Relaxed structures: Zn7Se2Te5

In Zn7Se2Te5, one Te atom in 15 (site 1 of 5) was replaced by Sb or Bi. All runs used one cell of 42 atoms, in which the atoms and the lattice relaxed.

Zn7Se2Te5 (Cm), relaxed in r2SCAN:
{"group": "Cm", "cell": {"a": 7.341, "b": 4.238, "c": 24.309, "beta": 95.78}, "sites": [["Se", "2a", 0.1773, 0, 0.5318], ["Se", "2a", 0.2511, 0.5, 0.2531], ["Te", "2a", 0.0381, 0, 0.1144], ["Te", "2a", 0.1064, 0.5, 0.8194], ["Te", "2a", 0.3223, 0, 0.967], ["Te", "2a", 0.3906, 0.5, 0.6718], ["Te", "2a", 0.4643, 0, 0.393], ["Zn", "2a", 0.0008, 0.5, 0.5025], ["Zn", "2a", 0.0746, 0, 0.2239], ["Zn", "2a", 0.1428, 0.5, 0.9284], ["Zn", "2a", 0.2111, 0, 0.6333], ["Zn", "2a", 0.2849, 0.5, 0.3546], ["Zn", "2a", 0.3587, 0, 0.076], ["Zn", "2a", 0.4269, 0.5, 0.7808]]}

Zn7Se2Te5 (Cm), relaxed in PBEsol:
{"group": "Cm", "cell": {"a": 7.287, "b": 4.207, "c": 24.135, "beta": 95.78}, "sites": [["Se", "2a", 0.1772, 0, 0.5317], ["Se", "2a", 0.251, 0.5, 0.2529], ["Te", "2a", 0.0381, 0, 0.1144], ["Te", "2a", 0.1065, 0.5, 0.8195], ["Te", "2a", 0.3224, 0, 0.967], ["Te", "2a", 0.3907, 0.5, 0.6719], ["Te", "2a", 0.4644, 0, 0.3931], ["Zn", "2a", 0.0008, 0.5, 0.5025], ["Zn", "2a", 0.0746, 0, 0.2239], ["Zn", "2a", 0.1428, 0.5, 0.9284], ["Zn", "2a", 0.2111, 0, 0.6333], ["Zn", "2a", 0.2849, 0.5, 0.3546], ["Zn", "2a", 0.3586, 0, 0.0759], ["Zn", "2a", 0.4269, 0.5, 0.7809]]}

Sb substituting for Te (site 1 of 5) in Zn7Se2Te5 (Cm), 1 in 15, relaxed in r2SCAN:
42
Lattice="6.3413 -3.6612 0.0001 -6.3408 -3.6603 -0.0001 2.1134 -1.2202 -24.2806" pbc="T T T"
Te -2.124 -3.655 -23.471
Te 2.123 -3.655 -23.47
Te 6.341 -3.672 -23.47
Zn -2.103 -6.094 -22.52
Zn 2.103 -6.095 -22.52
Zn 0 -2.453 -22.52
Te -2.112 -6.1 -19.885
Te 2.112 -6.1 -19.885
Te -0.001 -2.442 -19.885
Zn 0 -4.881 -18.939
Zn 4.227 -4.881 -18.946
Zn 2.113 -1.22 -18.946
Te 0 -4.881 -16.308
Te 4.227 -4.88 -16.313
Te 2.113 -1.22 -16.313
Zn -2.115 -3.66 -15.372
Zn 2.114 -3.66 -15.369
Zn 6.341 -3.662 -15.369
Se -2.114 -3.66 -12.922
Se 2.114 -3.66 -12.918
Se 6.341 -3.661 -12.918
Zn -2.114 -6.099 -12.2
Zn 2.115 -6.102 -12.2
Zn -0.001 -2.441 -12.2
Te -2.113 -6.096 -9.56
Te 2.119 -6.104 -9.56
Te -0.004 -2.443 -9.56
Zn 0.007 -4.885 -8.618
Zn 4.228 -4.873 -8.618
Zn 2.107 -1.224 -8.618
Se 0.011 -4.887 -6.172
Se 4.228 -4.868 -6.172
Se 2.103 -1.227 -6.172
Zn 2.114 -3.661 -5.466
Zn 6.341 -3.661 -5.466
Zn -2.114 -3.66 -5.392
Sb -2.113 -3.661 -2.811
Te 2.115 -3.661 -2.781
Te 6.341 -3.662 -2.781
Zn 2.16 -6.128 -1.832
Zn -2.112 -6.049 -1.831
Zn -0.044 -2.467 -1.831

Sb substituting for Te (site 1 of 5) in Zn7Se2Te5 (Cm), 1 in 15, relaxed in PBEsol:
42
Lattice="6.2951 -3.6345 0.0001 -6.2944 -3.6333 -0.0001 2.098 -1.2113 -24.1068" pbc="T T T"
Te -2.11 -3.627 -23.306
Te 2.109 -3.627 -23.306
Te 6.294 -3.647 -23.306
Zn -2.086 -6.049 -22.36
Zn 2.086 -6.05 -22.36
Zn -0.001 -2.436 -22.36
Te -2.096 -6.054 -19.746
Te 2.096 -6.055 -19.746
Te -0.001 -2.425 -19.746
Zn 0 -4.845 -18.803
Zn 4.197 -4.845 -18.812
Zn 2.098 -1.211 -18.812
Te 0 -4.845 -16.193
Te 4.196 -4.845 -16.199
Te 2.097 -1.211 -16.199
Zn -2.1 -3.633 -15.262
Zn 2.099 -3.633 -15.258
Zn 6.295 -3.636 -15.258
Se -2.098 -3.633 -12.827
Se 2.099 -3.634 -12.822
Se 6.295 -3.635 -12.822
Zn -2.098 -6.055 -12.114
Zn 2.1 -6.057 -12.114
Zn -0.001 -2.423 -12.114
Te -2.098 -6.05 -9.492
Te 2.104 -6.06 -9.492
Te -0.005 -2.426 -9.492
Zn 0.008 -4.85 -8.554
Zn 4.197 -4.837 -8.554
Zn 2.091 -1.216 -8.554
Se 0.01 -4.851 -6.122
Se 4.197 -4.835 -6.122
Se 2.089 -1.217 -6.122
Zn -2.098 -3.634 -5.359
Zn 2.099 -3.634 -5.423
Zn 6.295 -3.635 -5.423
Sb -2.098 -3.634 -2.791
Te 2.099 -3.634 -2.76
Te 6.295 -3.635 -2.76
Zn 2.141 -6.081 -1.819
Zn -2.097 -6.008 -1.818
Zn -0.041 -2.448 -1.818

Bi substituting for Te (site 1 of 5) in Zn7Se2Te5 (Cm), 1 in 15, relaxed in r2SCAN:
42
Lattice="6.3485 -3.6653 -0.0001 -6.3482 -3.6648 0 2.1164 -1.2219 -24.3378" pbc="T T T"
Te -2.128 -3.658 -23.498
Te 2.129 -3.658 -23.498
Te 6.349 -3.68 -23.498
Zn -2.104 -6.102 -22.552
Zn 2.105 -6.102 -22.551
Zn 0 -2.457 -22.552
Te -2.112 -6.106 -19.917
Te 2.113 -6.107 -19.917
Te 0 -2.448 -19.917
Zn 0.001 -4.887 -18.97
Zn 4.233 -4.886 -18.983
Zn 2.116 -1.222 -18.983
Te 0.001 -4.887 -16.34
Te 4.232 -4.886 -16.348
Te 2.115 -1.222 -16.348
Zn -2.118 -3.664 -15.411
Zn 2.118 -3.664 -15.406
Zn 6.348 -3.667 -15.406
Se -2.116 -3.665 -12.96
Se 2.117 -3.665 -12.953
Se 6.348 -3.666 -12.953
Zn -2.116 -6.106 -12.24
Zn 2.118 -6.11 -12.24
Zn -0.002 -2.445 -12.24
Te -2.116 -6.099 -9.597
Te 2.124 -6.113 -9.597
Te -0.008 -2.448 -9.597
Zn 0.012 -4.894 -8.661
Zn 4.233 -4.873 -8.661
Zn 2.105 -1.229 -8.661
Se 0.019 -4.898 -6.21
Se 4.233 -4.865 -6.21
Se 2.098 -1.233 -6.21
Zn -2.116 -3.665 -5.479
Zn 2.116 -3.665 -5.495
Zn 6.349 -3.666 -5.495
Bi -2.116 -3.665 -2.83
Te 2.117 -3.665 -2.795
Te 6.349 -3.666 -2.795
Zn 2.115 -6.107 -1.794
Zn 0.003 -2.443 -1.793
Zn 4.233 -2.446 -1.793

Bi substituting for Te (site 1 of 5) in Zn7Se2Te5 (Cm), 1 in 15, relaxed in PBEsol:
42
Lattice="6.3008 -3.6378 -0.0002 -6.3004 -3.6371 0.0001 2.1009 -1.2129 -24.1658" pbc="T T T"
Te 6.301 -3.653 -23.333
Te -2.113 -3.63 -23.334
Te 2.114 -3.63 -23.333
Zn -2.087 -6.055 -22.391
Zn 2.089 -6.056 -22.391
Zn 0 -2.439 -22.391
Te -2.096 -6.06 -19.777
Te 2.097 -6.061 -19.777
Te 0 -2.43 -19.777
Zn 0.001 -4.85 -18.834
Zn 4.201 -4.85 -18.849
Zn 2.1 -1.213 -18.849
Te 0.001 -4.85 -16.225
Te 4.201 -4.849 -16.235
Te 2.099 -1.213 -16.235
Zn -2.102 -3.636 -15.302
Zn 2.103 -3.636 -15.296
Zn 6.301 -3.64 -15.296
Se -2.1 -3.637 -12.866
Se 2.101 -3.637 -12.859
Se 6.301 -3.639 -12.859
Zn -2.099 -6.06 -12.155
Zn 2.103 -6.064 -12.155
Zn -0.001 -2.427 -12.155
Te -2.099 -6.052 -9.531
Te 2.109 -6.068 -9.531
Te -0.008 -2.43 -9.531
Zn 0.014 -4.858 -8.598
Zn 4.201 -4.835 -8.599
Zn 2.088 -1.22 -8.598
Se 0.018 -4.86 -6.162
Se 4.201 -4.83 -6.162
Se 2.083 -1.223 -6.162
Zn 2.101 -3.638 -5.453
Zn 6.301 -3.638 -5.453
Zn -2.1 -3.637 -5.45
Bi -2.1 -3.637 -2.813
Te 2.101 -3.637 -2.777
Te 6.301 -3.639 -2.777
Zn 2.095 -6.059 -1.78
Zn 0.006 -2.423 -1.779
Zn 4.202 -2.431 -1.779
